Crystal record: EuPd4Si4 (I4/m)

The starting structure is that of PrCo4B4 (P42/n), with Pr replaced by Eu, B replaced by Si, and Co replaced by Pd.

VASP relaxed the atoms and the lattice in PBE+U, with PBE PAW potentials (Si, Pd, Eu), a 520 eV cutoff, Gaussian smearing of 0.1 eV, U = 6 eV on Eu f and 3×3×6 k-points along the computed cell's own vectors. The spins are collinear and spin–orbit coupling is left out, so no moment has an orbital part. An atom's moment is the part within a sphere round it, so the atoms' moments needn't add up to the cell's. In a test, a search of spin orders like the one below ended with antiparallel spins for three in four known antiferromagnets, and with parallel ones for seven in eight ferromagnets.

Computing times, on virtual CPUs of a shared Intel Xeon server
Method | k-points | Work | Runs | Total CPU time
PBE+U (VASP) | 3×3×6 | 1 cell of 18 atoms, relaxed | 5 | 2 h
A total includes any relaxation, mostly from another method's geometry, and further runs for band edges, spin states, other properties or references, whose cells and meshes can differ.

The PBE+U formation energy is against the pure elements, each relaxed by the same method, and has no fitted corrections. In a test on known compounds, such values lay typically 0.05 eV per atom from measured enthalpies, and over 0.18 in one case of ten. It doesn't show whether the crystal is stable against other compounds.

The crystal is tetragonal (I4/m). Its 18-atom cell in JSON:
{"lattice_angstrom": [[8.3875, 0.0, 0.0], [0.0, 8.3875, 0.0], [0.0, 0.0, 4.7001]], "species": ["Si", "Si", "Si", "Si", "Si", "Si", "Si", "Si", "Pd", "Pd", "Pd", "Pd", "Pd", "Pd", "Pd", "Pd", "Eu", "Eu"], "fractional": [[0.3048, 0.8344, 0.0], [0.6952, 0.1656, 0.0], [0.6656, 0.8048, 0.5], [0.3344, 0.1952, 0.5], [0.1952, 0.6656, 0.5], [0.8048, 0.3344, 0.5], [0.8344, 0.6952, 0.0], [0.1656, 0.3048, 0.0], [0.8826, 0.3819, 0.0], [0.1174, 0.6181, 0.0], [0.1181, 0.3826, 0.5], [0.8819, 0.6174, 0.5], [0.6174, 0.1181, 0.5], [0.3826, 0.8819, 0.5], [0.3819, 0.1174, 0.0], [0.6181, 0.8826, 0.0], [0.5, 0.5, 0.0], [0.0, 0.0, 0.5]]}

Spin moments in μB, in the same order of atoms:
PBE+U: 0.00 0.00 0.00 0.00 0.00 0.00 0.00 0.00 0.00 0.00 0.00 0.00 0.00 0.00 0.00 0.00 6.73 6.73

Net spin moment of the 18-atom cell: PBE+U gives 14.24 μB
Formation energy: PBE+U gives −0.540 eV/atom
Volume: PBE+U gives 18.37 Å³ per atom

In PBE+U the state given has parallel spins, and no gap or one of under 0.1 eV. Its spins started with sizes of 7 μB on Eu. The crystal was first relaxed from a start with parallel spins, and one other pattern of signs was then tried at that geometry. The first state is the one given. The other had antiparallel spins that cancel, and lay within 1 meV per atom of Eu of it, above or below. So small a difference leaves the true order open. The relaxation kept the symmetry of the atoms and their starting spins. Any distortions of under 0.02 Å were then averaged out. The crystal started in the space group P42/n and ended in I4/m.